Na5LiF6 (C2/m)

The starting structure is that of NaF (Fm-3m), with 1/6 of the Na replaced by Li in one ordered arrangement.

Method
The geometry is from PBE (VASP, 520 eV cutoff) under symmetry constraints. Single-point runs followed with the hybrid HSE06@PBE (GPAW) and r2SCAN (Quantum ESPRESSO). Values from the machine-learned potential PET-MAD-S 1.6 follow a separate relaxation.

Computing times, on virtual CPUs of a shared server
Method | k-points | One run
PBE (VASP) | 8×5×8 | not given
r2SCAN (Quantum ESPRESSO) | 8×5×8 | 10 min on 16 CPUs
HSE06@PBE (GPAW) | 4×3×4 | not given
PET-MAD-S 1.6 | n/a | under 1 s on 1 CPU
One run is the wall time to compute the 12-atom cell from scratch, at fixed geometry with those k-points, plus any analysis of its bands, orbitals and charges, which differs between methods.

Properties
Property | Method and value
Band gap (eV) | PBE gives 6.31, HSE06@PBE gives 8.49, r2SCAN gives 7.19
Formation energy (eV/atom) | PBE gives −2.738, PET-MAD-S 1.6 gives −2.982
Volume per atom (Å³) | PBE gives 12.20, PET-MAD-S 1.6 gives 11.50
Bulk modulus (GPa) | PET-MAD-S 1.6 gives 55
Harmonic-mean electron mass (m_e) | PBE gives 0.597

In PBE the gap is direct; the valence edge is mainly F p; the conduction edge is mainly Na s and F s.

Stability
At 0 K, PET-MAD-S 1.6 finds no imaginary vibration in a supercell of 24 atoms.

Structure
Monoclinic, C2/m (No. 12), with a = 16.916 Å, b = 3.254 Å, c = 5.643 Å, β = 109.4°
Li 2d (0, 1/2, 1/2)
F 4i (0.0760, 0, 0.731), 4i (0.2480, 0, 0.245), 4i (0.5795, 0, 0.261)
Na 2a (0, 0, 0), 4i (0.3371, 0, 0.007), 4i (0.1650, 0, 0.501)

Na has 6 F at 2.29 to 2.39 Å; Li has 6 F at 2.20 to 2.21 Å.